Relaxed structures: HgS

The crystal structure of HgS was changed from zinc blende to P3221 or wurtzite. The composition was held, and the atoms and the lattice relaxed within each structure's symmetry.

HgS (F-43m), relaxed in vdW-DF-C09 (SIESTA):
{"group": "F-43m", "cell": {"a": 5.912}, "sites": [["Hg", "4a", 0, 0, 0], ["S", "4c", 0.25, 0.25, 0.25]]}

HgS (P3221), relaxed in LDA (GPAW):
{"group": "P3_221", "cell": {"a": 4.029, "c": 9.297}, "sites": [["Hg", "3a", 0, 0.3183, "1/3"], ["S", "3b", 0, 0.4783, "5/6"]]}

HgS (P3221), relaxed in vdW-DF-C09 (SIESTA):
{"group": "P3_221", "cell": {"a": 3.999, "c": 9.44}, "sites": [["Hg", "3a", 0, 0.3373, "1/3"], ["S", "3b", 0, 0.447, "5/6"]]}

HgS (P63mc), relaxed in vdW-DF-C09 (SIESTA):
{"group": "P6_3mc", "cell": {"a": 4.197, "c": 6.787}, "sites": [["Hg", "2b", "1/3", "2/3", 0.9984], ["S", "2b", "1/3", "2/3", 0.3775]]}
